Relaxed structures: TiNbRu2

A uniaxial stress strained TiNbRu2 along [110]. Positive strain is tensile. The atoms and the rest of the lattice relaxed, so that the only stress is the imposed one.

TiNbRu2 (P4/mmm), relaxed in r2SCAN (VASP):
{"group": "P4/mmm", "cell": {"a": 3.082, "c": 6.344}, "sites": [["Nb", "1b", 0, 0, 0.5], ["Ru", "2h", 0.5, 0.5, 0.2368], ["Ti", "1a", 0, 0, 0]]}

TiNbRu2 (P4/mmm), -0.75% uniaxial strain along [110], relaxed in PBEsol (VASP):
{"group": "Cmmm", "cell": {"a": 4.29, "b": 4.332, "c": 6.328}, "sites": [["Nb", "2d", 0, 0, 0.5], ["Ru", "4l", 0, 0.5, 0.2357], ["Ti", "2a", 0, 0, 0]]}

TiNbRu2 (P4/mmm), -0.75% uniaxial strain along [110], relaxed in r2SCAN (VASP):
{"group": "Cmmm", "cell": {"a": 4.327, "b": 4.371, "c": 6.36}, "sites": [["Nb", "2d", 0, 0, 0.5], ["Ru", "4l", 0, 0.5, 0.2365], ["Ti", "2a", 0, 0, 0]]}

TiNbRu2 (P4/mmm), -1.5% uniaxial strain along [110], relaxed in PBEsol (VASP):
{"group": "Cmmm", "cell": {"a": 4.257, "b": 4.341, "c": 6.35}, "sites": [["Nb", "2d", 0, 0, 0.5], ["Ru", "4l", 0, 0.5, 0.2354], ["Ti", "2a", 0, 0, 0]]}

TiNbRu2 (P4/mmm), -1.5% uniaxial strain along [110], relaxed in r2SCAN (VASP):
{"group": "Cmmm", "cell": {"a": 4.294, "b": 4.382, "c": 6.378}, "sites": [["Nb", "2d", 0, 0, 0.5], ["Ru", "4l", 0, 0.5, 0.2362], ["Ti", "2a", 0, 0, 0]]}

TiNbRu2 (P4/mmm), -2.25% uniaxial strain along [110], relaxed in PBEsol (VASP):
{"group": "Cmmm", "cell": {"a": 4.225, "b": 4.35, "c": 6.374}, "sites": [["Nb", "2d", 0, 0, 0.5], ["Ru", "4l", 0, 0.5, 0.235], ["Ti", "2a", 0, 0, 0]]}

TiNbRu2 (P4/mmm), -2.25% uniaxial strain along [110], relaxed in PBE (GPAW):
{"group": "Cmmm", "cell": {"a": 4.271, "b": 4.397, "c": 6.448}, "sites": [["Nb", "2d", 0, 0, 0.5], ["Ru", "4l", 0, 0.5, 0.2362], ["Ti", "2a", 0, 0, 0]]}

TiNbRu2 (P4/mmm), -2.25% uniaxial strain along [110], relaxed in r2SCAN (VASP):
{"group": "Cmmm", "cell": {"a": 4.261, "b": 4.393, "c": 6.397}, "sites": [["Nb", "2d", 0, 0, 0.5], ["Ru", "4l", 0, 0.5, 0.2359], ["Ti", "2a", 0, 0, 0]]}

TiNbRu2 (P4/mmm), -2.25% uniaxial strain along [110], other dimensions held, relaxed in PBEsol (VASP):
{"group": "Cmmm", "cell": {"a": 4.225, "b": 4.322, "c": 6.31}, "sites": [["Nb", "2d", 0, 0, 0.5], ["Ru", "4l", 0, 0.5, 0.2351], ["Ti", "2a", 0, 0, 0]]}

TiNbRu2 (P4/mmm), -2.25% uniaxial strain along [110], other dimensions held, relaxed in r2SCAN (VASP):
{"group": "Cmmm", "cell": {"a": 4.261, "b": 4.359, "c": 6.343}, "sites": [["Nb", "2d", 0, 0, 0.5], ["Ru", "4l", 0, 0.5, 0.2359], ["Ti", "2a", 0, 0, 0]]}
